Sr3CaS3O (P4/mmm)

This crystal was derived from Sr3CaO4 (Pm-3m) by replacing 75% of the O by S in an ordered pattern.

HSE06: hybrid DFT (our DFT code), gave the structure
r2SCAN: meta-GGA DFT (our DFT code), relaxed for itself
MACE-MPA-0: machine-learned potential, relaxed for itself
rSCAN: meta-GGA DFT (VASP), relaxed for itself

Computing times, on virtual CPUs of a shared AMD EPYC server
Method | k-points | One run
HSE06 (our DFT code) | 5×5×5 | 47 s on 2 CPUs
r2SCAN (our DFT code) | 5×5×5 | 25 s on 1 CPU
rSCAN (VASP) | 5×5×5 | not given
DD-RSH-CAM (our DFT code) | 3×3×3 | 51 s on 1 CPU
MACE-MPA-0 | n/a | under 1 s on 1 CPU
One run is the wall time to compute the 8-atom cell from scratch, at fixed geometry with those k-points, plus any analysis of its bands, orbitals and charges, which differs between methods. One run of DD-RSH-CAM (our DFT code) leaves out the run for its permittivity.

A machine-learned potential finds that this structure, once disturbed, distorts and gains at least 76 meV per atom. The formation energy's elemental references include the S8 molecule.

The crystal is tetragonal, P4/mmm (No. 123), with a = 5.766 Å, c = 5.874 Å. Its sites are S 1d (1/2, 1/2, 1/2), 2f (0, 1/2, 0); O 1b (0, 0, 1/2); Ca 1a (0, 0, 0); Sr 2e (0, 1/2, 1/2), 1c (1/2, 1/2, 0). Ca has 2 O at 2.94 and 4 S at 2.88 Å.

Property | HSE06 | r2SCAN | MACE-MPA-0 | rSCAN
Band gap (eV) | 3.31 | 2.52 | n/a | 2.50
Formation energy (eV/atom) | −2.255 | −2.421 | −2.166 | −2.406
Volume per atom (Å³) | 24.41 | 24.50 | 24.68 | 24.44
Bulk modulus (GPa) | n/a | n/a | 53 | n/a
Harmonic-mean electron mass (m_e) | n/a | 0.439 | n/a | 0.435
Harmonic-mean hole mass (m_e) | n/a | 1.11 | n/a | 1.08
Shear modulus (GPa) | n/a | n/a | 36 | n/a

In HSE06 the gap is direct. The hybrid DD-RSH-CAM in our DFT code disagrees on the band gap, giving 4.29 eV.

At 0 K, HSE06 finds it unstable, with imaginary vibration at the zone centre (down to 214i cm⁻¹).